Tetragonal Sc4Bi2SeS from first principles

Sc4Bi2SeS was built from In2BiSe (I41/amd) by replacing 50% of the Se by S in an ordered pattern, then replacing In by Sc.

Method
Structure relaxed by r2SCAN in our DFT code. Relaxed separately: the hybrid HSE06 (our DFT code), PBEsol (GPAW) and the machine-learned potential SevenNet-0.

Computing times, on virtual CPUs of a shared AMD EPYC server
Method | k-points | One run
r2SCAN (our DFT code) | 7×7×7 | 71 s on 1 CPU
r2SCAN (VASP) | 7×7×7 | not given
PBEsol (GPAW) | 7×7×7 | not given
OFR2 (VASP) | 7×7×7 | not given
r2SCAN+D3(BJ) (our DFT code) | 7×7×7 | 38 s on 1 CPU
HSE06 (our DFT code) | 6×6×6 | 65 s on 6 CPUs
SevenNet-0 | n/a | under 1 s on 1 CPU
One run is the wall time to compute the 8-atom cell from scratch, at fixed geometry with those k-points, plus any analysis of its bands, orbitals and charges, which differs between methods.

A machine-learned potential finds that this structure, once disturbed, distorts and gains at least 7 meV per atom. The formation energy's elemental references include the S8 molecule. HSE06 tends to make a metal's bands too wide and its moments too large, so a GGA is often nearer to measurement. The density of states is a broadened average over interpolated bands, and can be 20% or more from the value at the Fermi level itself.

Structure
data_Sc4Bi2SeS
_symmetry_space_group_name_H-M 'I-4m2'
_symmetry_Int_Tables_number 119
_cell_length_a 5.737
_cell_length_b 5.737
_cell_length_c 11.325
_cell_angle_alpha 90
_cell_angle_beta 90
_cell_angle_gamma 90
loop_
_atom_site_label
_atom_site_fract_x
_atom_site_fract_y
_atom_site_fract_z
Se1 0 0 0
S1 0 0.5 0.25
Sc1 0 0 0.2404
Sc2 0 0.5 0.0206
Bi1 0.5 0 0.25
Bi2 0 0 0.5

Properties
Property | Method and value
Formation energy (eV/atom) | r2SCAN gives −1.314, HSE06 gives −1.275, PBEsol gives −1.192, SevenNet-0 gives −1.204
Volume per atom (Å³) | r2SCAN gives 23.30, HSE06 gives 23.05, PBEsol gives 22.46, SevenNet-0 gives 23.86
Density of states at E_F (states/eV per atom) | r2SCAN gives 0.52, HSE06 gives 0.40, PBEsol gives 0.50

It has no band gap in r2SCAN, and the states at the Fermi level are mainly Sc d. It has none in HSE06 either.

Stability
At 0 K, SevenNet-0 finds it unstable, with imaginary vibration at the zone centre (down to 92i cm⁻¹).